Crystal record: MgHgZn2O4 (Ima2)

This crystal was derived from MgCdZn2O4 (Pm; itself made from ZnO by substitution) by rearranging the Mg and Zn atoms into a pattern of space group Ima2, then replacing Cd by Hg.

How was it computed?
We optimised the atoms and lattice with plane-wave PBEsol in VASP, keeping the symmetry. For comparison we relaxed it with the machine-learned potential MACE-MPA-0.

Computing times, on virtual CPUs of a shared server
Method | k-points | One run
PBEsol (VASP) | 5×5×5 | 3.3 min on 4 CPUs
MACE-MPA-0 | n/a | under 1 s on 1 CPU
One run is the wall time to compute the 16-atom cell from scratch, at fixed geometry with those k-points, plus any analysis of its bands, orbitals and charges, which differs between methods.

Spin-orbit coupling is left out of the properties listed below, though the crystal holds Hg.

Where are the atoms?
data_MgHgZn2O4
_symmetry_space_group_name_H-M 'Ima2'
_symmetry_Int_Tables_number 46
_cell_length_a 6.577
_cell_length_b 7.858
_cell_length_c 8.494
_cell_angle_alpha 90
_cell_angle_beta 90
_cell_angle_gamma 90
loop_
_atom_site_label
_atom_site_fract_x
_atom_site_fract_y
_atom_site_fract_z
O1 0.75 0.0008 0.1485
O2 0.25 0.4997 0.318
O3 0.0012 0.3125 0.0239
Mg1 0.25 0.3215 0.4916
Zn1 0.25 0.6851 0.4929
Zn2 0 0 0.6867
Hg1 0 0 0.3193

Mg has 4 O at 1.94 to 2.03 Å; Zn has 4 O at 1.95 to 2.08 Å; Hg has 4 O at 2.19 to 2.28 Å.

What does the calculation predict?
Property | Method and value
Band gap (eV) | PBEsol gives 0.17
Formation energy (eV/atom) | PBEsol gives −1.423, MACE-MPA-0 gives −1.509
Volume per atom (Å³) | PBEsol gives 13.72, MACE-MPA-0 gives 14.39
Bulk modulus (GPa) | MACE-MPA-0 gives 96

The PBEsol gap is so narrow that the bands may be crossed or inverted.

What is known of its stability?
At 0 K, MACE-MPA-0 finds no imaginary vibration at the zone centre.